Relaxed structures: Ge7S2Se2Te3

One point defect at a time was put into Ge7S2Se2Te3: Se-on-S antisite (site 1 of 2); Se vacancy (site 1 of 2); Se vacancy (site 2 of 2). The perfect cell has 56 atoms. Its lattice was held, and the atoms relaxed.

A neutral Se-on-S antisite (site 1 of 2) in Ge7S2Se2Te3 (Cm), 56-atom cell, relaxed in r2SCAN:
56
Lattice="0 -8.0172 0 7.6996 -4.0086 -0.0755 3.8021 0 22.6781" pbc="T T T"
Ge 7.589 -8.017 -0.005
Ge 7.59 -4.009 0.019
Ge 3.731 -6.01 0.059
Ge 3.731 -2.007 0.059
Se 6.697 -9.994 1.472
Se 2.87 -8.017 1.534
Se 6.697 -6.041 1.472
Se 2.814 -4.009 1.519
Ge 4.841 -8.017 3.204
Ge 0.972 -5.956 3.211
Ge 4.824 -4.009 3.2
Ge 0.972 -2.061 3.211
S 7.875 -8.017 4.489
S 4.026 -5.987 4.541
Se 7.714 -4.009 4.548
S 4.026 -2.03 4.541
Ge 5.872 -10.026 6.137
Ge 5.872 -6.008 6.137
Ge 2.04 -8.017 6.235
Ge 2.054 -4.009 6.172
Te 8.768 -10.011 7.789
Te 4.88 -8.017 7.84
Te 8.768 -6.023 7.789
Te 4.912 -4.009 7.811
Ge 6.994 -8.017 9.666
Ge 3.177 -6.017 9.702
Ge 7.021 -4.009 9.667
Ge 3.177 -2 9.702
Te 6.015 -10.027 11.33
Te 6.015 -6.007 11.33
Te 2.168 -8.017 11.362
Te 2.166 -4.009 11.365
Ge 8.127 -10.018 13.158
Ge 4.267 -8.017 13.201
Ge 8.127 -6.016 13.158
Ge 4.263 -4.009 13.196
S 7.292 -8.017 14.475
S 3.435 -6.02 14.511
S 7.304 -4.009 14.468
S 3.435 -1.998 14.511
Ge 9.16 -8.017 16.055
Ge 5.312 -6.014 16.088
Ge 9.171 -4.009 16.051
Ge 5.312 -2.003 16.088
Te 8.197 -10.024 17.728
Te 8.197 -6.01 17.728
Te 4.352 -8.017 17.763
Te 4.349 -4.009 17.767
Ge 10.303 -10.018 19.565
Ge 6.463 -8.017 19.601
Ge 10.303 -6.017 19.565
Ge 6.453 -4.009 19.605
Se 9.388 -8.017 21.014
Se 9.412 -4.009 21.03
Se 5.552 -6.023 21.059
Se 5.552 -1.995 21.059

A neutral Se-on-S antisite (site 1 of 2) in Ge7S2Se2Te3 (Cm), 56-atom cell, relaxed in PBEsol:
56
Lattice="0 -7.992 0 7.1359 -3.996 0.092 4.0169 0 22.6673" pbc="T T T"
Ge 3.537 -6.009 0.118
Ge 3.537 -1.983 0.118
Ge 7.101 -7.992 0.162
Ge 7.101 -3.996 0.176
Se 6.14 -9.973 1.646
Se 2.586 -7.992 1.608
Se 6.14 -6.011 1.646
Se 2.564 -3.996 1.581
Ge 1.048 -5.92 3.202
Ge 1.048 -2.072 3.202
Ge 4.597 -7.992 3.29
Ge 4.592 -3.996 3.29
S 3.707 -5.978 4.641
S 3.707 -2.014 4.641
S 7.29 -7.992 4.674
Se 7.208 -3.996 4.702
Ge 2.137 -3.996 6.136
Ge 5.673 -9.995 6.19
Ge 2.173 -7.992 6.204
Ge 5.673 -5.989 6.19
Te 8.256 -9.984 7.936
Te 4.685 -7.992 7.921
Te 8.256 -6 7.936
Te 4.684 -3.996 7.891
Ge 3.242 -6.001 9.701
Ge 3.242 -1.991 9.701
Ge 6.815 -7.992 9.773
Ge 6.817 -3.996 9.754
Te 5.764 -9.994 11.439
Te 2.196 -7.992 11.394
Te 5.764 -5.99 11.439
Te 2.199 -3.996 11.389
Ge 7.873 -9.988 13.295
Ge 4.304 -7.992 13.253
Ge 7.873 -5.996 13.295
Ge 4.299 -3.996 13.254
S 6.946 -7.992 14.61
S 3.379 -5.997 14.562
S 6.949 -3.996 14.605
S 3.379 -1.995 14.562
Ge 8.938 -7.992 16.143
Ge 5.374 -5.994 16.095
Ge 8.94 -3.996 16.14
Ge 5.374 -1.998 16.095
Te 7.936 -9.992 17.83
Te 4.368 -7.992 17.782
Te 7.936 -5.992 17.83
Te 4.369 -3.996 17.785
Ge 10.047 -9.993 19.7
Ge 6.478 -7.992 19.653
Ge 10.047 -5.991 19.7
Ge 6.476 -3.996 19.657
Se 5.5 -6.001 21.117
Se 5.5 -1.991 21.117
Se 9.062 -7.992 21.161
Se 9.075 -3.996 21.169

A neutral Se vacancy (site 1 of 2) in Ge7S2Se2Te3 (Cm), 56-atom cell, relaxed in r2SCAN:
55
Lattice="0 -8.0172 0 7.6996 -4.0086 -0.0755 3.8021 0 22.6781" pbc="T T T"
Ge 7.645 -11.702 -0.002
Ge 7.62 -7.869 0.017
Ge 4.025 -6.351 0.653
Se 6.87 -9.83 1.507
Se 3.028 -4.17 1.499
Se 6.474 -6.054 1.552
Ge 4.757 -7.487 2.928
Ge 1.232 -5.819 3.134
Ge 4.776 -3.776 3.349
Ge 1.122 -1.909 3.259
S 8.115 -7.925 4.377
S 4.084 -5.804 4.519
S 7.931 -4.175 4.529
S 3.542 -2.157 4.712
Ge 5.632 -10.004 6.056
Ge 5.938 -5.995 6.11
Ge 2.229 -3.917 6.115
Ge 1.992 -8.036 6.23
Te 8.642 -10.04 7.779
Te 4.858 -8.019 7.782
Te 8.765 -6.067 7.778
Te 4.933 -4.028 7.805
Ge 6.997 -8.046 9.616
Ge 7.089 -3.972 9.608
Ge 3.041 -6.045 9.664
Ge 3.13 -2.034 9.721
Te 5.99 -10.056 11.297
Te 6.006 -6.016 11.282
Te 2.098 -8.067 11.383
Te 2.116 -4.045 11.366
Ge 8.033 -5.99 13.146
Ge 8.022 -10.037 13.177
Ge 4.292 -8.053 13.152
Ge 4.286 -4.037 13.152
S 7.092 -8.091 14.515
S 3.459 -6.065 14.507
S 7.202 -4.031 14.469
S 3.529 -2.01 14.478
Ge 9.012 -8.133 16.026
Ge 9.124 -4.048 16.05
Ge 5.256 -6.032 16.071
Ge 5.369 -1.988 16.076
Te 4.343 -8.02 17.735
Te 8.197 -6.104 17.726
Te 8.16 -10.12 17.762
Te 4.253 -3.965 17.808
Ge 10.35 -6.193 19.435
Ge 10.416 -10.023 19.629
Ge 6.397 -7.966 19.649
Ge 6.348 -4.101 19.616
Se 9.485 -8.015 20.98
Se 5.293 -6.148 21.11
Se 5.702 -2.105 21.067
Se 9.316 -3.764 21.25
Ge 7.731 -2.226 22.623

A neutral Se vacancy (site 1 of 2) in Ge7S2Se2Te3 (Cm), 56-atom cell, relaxed in PBEsol:
55
Lattice="0 -7.992 0 7.1359 -3.996 0.092 4.0169 0 22.6673" pbc="T T T"
Ge 7.11 -11.8 0.235
Ge 7.063 -7.978 0.231
Ge 3.415 -6.136 0.467
Se 2.63 -4.008 1.614
Se 6.212 -9.962 1.74
Se 5.987 -6.066 1.73
Ge 4.151 -7.617 2.879
Ge 1.392 -6.108 3.067
Ge 4.6 -3.911 3.334
Ge 0.993 -1.944 3.25
S 3.709 -6.006 4.597
S 7.364 -4.007 4.646
S 7.248 -7.73 4.717
S 3.547 -2.1 4.692
Ge 5.565 -10.029 6.149
Ge 2.138 -7.963 6.127
Ge 5.853 -6.085 6.095
Ge 2.111 -3.857 6.051
Te 4.701 -7.977 7.847
Te 8.216 -9.971 7.905
Te 8.246 -5.965 7.949
Te 4.661 -4.005 7.902
Ge 3.193 -6.006 9.643
Ge 6.805 -7.974 9.742
Ge 6.807 -3.934 9.672
Ge 3.292 -2.072 9.659
Te 2.184 -8.01 11.39
Te 5.75 -5.965 11.423
Te 2.188 -4 11.388
Te 5.758 -9.979 11.455
Ge 4.298 -7.994 13.202
Ge 7.884 -10.062 13.274
Ge 7.857 -5.985 13.255
Ge 4.296 -3.991 13.253
S 6.923 -7.994 14.642
S 3.372 -6 14.589
S 6.948 -3.992 14.644
S 3.386 -1.993 14.591
Ge 8.899 -8.015 16.135
Ge 5.368 -6.069 16.058
Ge 5.382 -1.987 16.093
Ge 8.952 -4.006 16.179
Te 4.379 -7.989 17.833
Te 4.371 -4 17.812
Te 7.939 -10.018 17.903
Te 7.937 -6.029 17.875
Ge 10.089 -6.145 19.617
Ge 6.479 -8.005 19.739
Ge 6.468 -3.985 19.674
Ge 10.086 -9.996 19.764
Se 9.077 -7.991 21.187
Se 5.575 -2.06 21.18
Se 5.442 -6.072 21.256
Se 9.033 -3.918 21.289
Ge 7.73 -2.162 22.675

A neutral Se vacancy (site 2 of 2) in Ge7S2Se2Te3 (Cm), 56-atom cell, relaxed in r2SCAN:
55
Lattice="0 -8.0172 0 7.6996 -4.0086 -0.0755 3.8021 0 22.6781" pbc="T T T"
Ge 7.595 -8.017 0.039
Ge 3.8 -5.968 0.024
Ge 3.8 -2.049 0.024
Se 6.674 -10.081 1.42
Se 2.865 -8.017 1.434
Se 6.674 -5.953 1.42
Se 2.906 -4.009 1.521
Ge 4.828 -8.017 3.152
Ge 0.98 -6.05 3.172
Ge 4.848 -4.009 3.197
Ge 0.98 -1.967 3.172
S 7.885 -8.017 4.444
S 3.977 -6.05 4.501
S 7.899 -4.009 4.46
S 3.977 -1.967 4.501
Ge 5.852 -10.008 6.091
Ge 2.056 -8.017 6.149
Ge 5.852 -6.027 6.091
Ge 2.02 -4.009 6.122
Te 8.755 -10.02 7.746
Te 8.755 -6.014 7.746
Te 4.908 -8.017 7.796
Te 4.902 -4.009 7.779
Ge 7.016 -4.009 9.627
Ge 7.024 -8.017 9.65
Ge 3.154 -6.009 9.687
Ge 3.154 -2.008 9.687
Te 6.018 -10.022 11.319
Te 6.018 -6.012 11.319
Te 2.175 -8.017 11.372
Te 2.17 -4.009 11.373
Ge 8.104 -10.023 13.179
Ge 4.297 -8.017 13.211
Ge 8.104 -6.012 13.179
Ge 4.296 -4.009 13.208
S 7.259 -8.017 14.52
S 7.276 -4.009 14.502
S 3.478 -6.002 14.555
S 3.478 -2.015 14.555
Ge 9.123 -8.017 16.11
Ge 9.155 -4.009 16.1
Ge 5.3 -5.963 16.16
Ge 5.3 -2.054 16.16
Te 8.22 -10.032 17.809
Te 4.376 -8.017 17.773
Te 8.22 -6.002 17.809
Te 4.235 -4.009 17.957
Ge 10.346 -10.053 19.639
Ge 6.442 -8.017 19.648
Ge 10.346 -5.981 19.639
Ge 6.445 -4.009 19.702
Se 9.498 -8.017 20.991
Se 5.523 -6.025 21.112
Se 5.523 -1.992 21.112
Ge 11.245 -4.009 22.498

A neutral Se vacancy (site 2 of 2) in Ge7S2Se2Te3 (Cm), 56-atom cell, relaxed in PBEsol:
55
Lattice="0 -7.992 0 7.1359 -3.996 0.092 4.0169 0 22.6673" pbc="T T T"
Ge 3.605 -5.961 0.111
Ge 3.605 -2.031 0.111
Ge 7.094 -7.992 0.171
Se 2.564 -7.992 1.527
Se 6.135 -10.042 1.601
Se 6.135 -5.942 1.601
Se 2.611 -3.996 1.599
Ge 4.59 -7.992 3.22
Ge 1.04 -6.029 3.202
Ge 1.04 -1.963 3.202
Ge 4.611 -3.996 3.257
S 3.686 -6.036 4.598
S 7.307 -3.996 4.649
S 3.686 -1.956 4.598
S 7.278 -7.992 4.664
Ge 5.671 -9.97 6.146
Ge 2.149 -7.992 6.101
Ge 5.671 -6.014 6.146
Ge 2.09 -3.996 6.1
Te 8.248 -9.992 7.908
Te 4.69 -7.992 7.872
Te 8.248 -5.992 7.908
Te 4.684 -3.996 7.861
Ge 6.821 -7.992 9.746
Ge 3.227 -5.989 9.685
Ge 6.797 -3.996 9.716
Ge 3.227 -2.003 9.685
Te 5.758 -9.989 11.436
Te 2.205 -7.992 11.391
Te 5.758 -5.995 11.436
Te 2.202 -3.996 11.404
Ge 7.851 -9.986 13.296
Ge 4.312 -7.992 13.257
Ge 7.851 -5.998 13.296
Ge 4.323 -3.996 13.283
S 6.945 -7.992 14.631
S 3.411 -5.976 14.623
S 6.904 -3.996 14.645
S 3.411 -2.016 14.623
Ge 5.386 -5.964 16.147
Ge 5.386 -2.028 16.147
Ge 8.927 -7.992 16.175
Ge 8.926 -3.996 16.195
Te 4.375 -7.992 17.816
Te 7.962 -9.994 17.908
Te 7.962 -5.99 17.908
Te 4.319 -3.996 17.932
Ge 6.468 -7.992 19.692
Ge 6.496 -3.996 19.706
Ge 10.091 -10.056 19.804
Ge 10.091 -5.928 19.804
Se 9.123 -7.992 21.156
Se 5.486 -6.006 21.157
Se 5.486 -1.986 21.157
Ge 10.92 -3.996 22.579
